Relaxed structures: PtPdAgIn

In PtPdAgIn, every Ag atom was replaced by Cd or Hg. Each began in the structure of PtPdAgIn, and the atoms and the lattice relaxed within its symmetry.

PtPdAgIn (Pmmm), relaxed in PBEsol (GPAW):
{"group": "Pmmm", "cell": {"a": 3.807, "b": 4.118, "c": 4.142}, "sites": [["Ag", "1f", 0.5, 0.5, 0], ["In", "1d", 0.5, 0, 0.5], ["Pd", "1a", 0, 0, 0], ["Pt", "1g", 0, 0.5, 0.5]]}

PtPdAgIn (Pmmm), relaxed in optPBE-vdW (VASP):
{"group": "Pmmm", "cell": {"a": 3.882, "b": 4.204, "c": 4.248}, "sites": [["Ag", "1f", 0.5, 0.5, 0], ["In", "1d", 0.5, 0, 0.5], ["Pd", "1a", 0, 0, 0], ["Pt", "1g", 0, 0.5, 0.5]]}

PtPdCdIn (Pmmm), relaxed in PBEsol (GPAW):
{"group": "Pmmm", "cell": {"a": 3.573, "b": 4.328, "c": 4.362}, "sites": [["Cd", "1f", 0.5, 0.5, 0], ["In", "1d", 0.5, 0, 0.5], ["Pd", "1a", 0, 0, 0], ["Pt", "1g", 0, 0.5, 0.5]]}

PtPdCdIn (Pmmm), relaxed in optPBE-vdW (VASP):
{"group": "Pmmm", "cell": {"a": 3.628, "b": 4.436, "c": 4.488}, "sites": [["Cd", "1f", 0.5, 0.5, 0], ["In", "1d", 0.5, 0, 0.5], ["Pd", "1a", 0, 0, 0], ["Pt", "1g", 0, 0.5, 0.5]]}

PtPdHgIn (Pmmm), relaxed in PBEsol (GPAW):
{"group": "Pmmm", "cell": {"a": 3.656, "b": 4.317, "c": 4.355}, "sites": [["Hg", "1f", 0.5, 0.5, 0], ["In", "1d", 0.5, 0, 0.5], ["Pd", "1a", 0, 0, 0], ["Pt", "1g", 0, 0.5, 0.5]]}

PtPdHgIn (Pmmm), relaxed in optPBE-vdW (VASP):
{"group": "Pmmm", "cell": {"a": 3.76, "b": 4.387, "c": 4.457}, "sites": [["Hg", "1f", 0.5, 0.5, 0], ["In", "1d", 0.5, 0, 0.5], ["Pd", "1a", 0, 0, 0], ["Pt", "1g", 0, 0.5, 0.5]]}
